Relaxed structures: ZrTiC2

One point defect at a time was put into ZrTiC2: Ti vacancy; Zr vacancy; Ti-on-Zr antisite. The perfect cell has 28 atoms. Its lattice was held, and the atoms relaxed.

A neutral Ti vacancy in ZrTiC2 (R-3m), 28-atom cell, relaxed in PBEsol (Quantum ESPRESSO):
{"group": "R-3", "cell": {"a": 8.417, "c": 15.494}, "sites": [["C", "6c", 0, 0, 0.2526], ["C", "18f", 0.0452, 0.8084, 0.4107], ["C", "18f", 0.0504, 0.7978, 0.9205], ["Ti", "18f", 0.0475, 0.8102, 0.6667], ["Zr", "3b", 0, 0, 0.5], ["Zr", "18f", 0.0498, 0.8135, 0.1628]]}

A neutral Zr vacancy in ZrTiC2 (R-3m), 28-atom cell, relaxed in PBEsol (Quantum ESPRESSO):
{"group": "R-3", "cell": {"a": 8.417, "c": 15.494}, "sites": [["C", "6c", 0, 0, 0.2568], ["C", "18f", 0.0443, 0.8077, 0.9213], ["C", "18f", 0.0499, 0.8056, 0.4076], ["Ti", "3a", 0, 0, 0], ["Ti", "18f", 0.0483, 0.8143, 0.6652], ["Zr", "18f", 0.0508, 0.8073, 0.1662]]}

A neutral Ti-on-Zr antisite in ZrTiC2 (R-3m), 28-atom cell, relaxed in PBEsol (Quantum ESPRESSO):
{"group": "R-3", "cell": {"a": 8.417, "c": 15.494}, "sites": [["C", "6c", 0, 0, 0.2556], ["C", "18f", 0.0462, 0.815, 0.4131], ["C", "18f", 0.0476, 0.8089, 0.9221], ["Ti", "3a", 0, 0, 0], ["Ti", "3b", 0, 0, 0.5], ["Ti", "18f", 0.0469, 0.8106, 0.666], ["Zr", "18f", 0.0491, 0.8088, 0.1666]]}
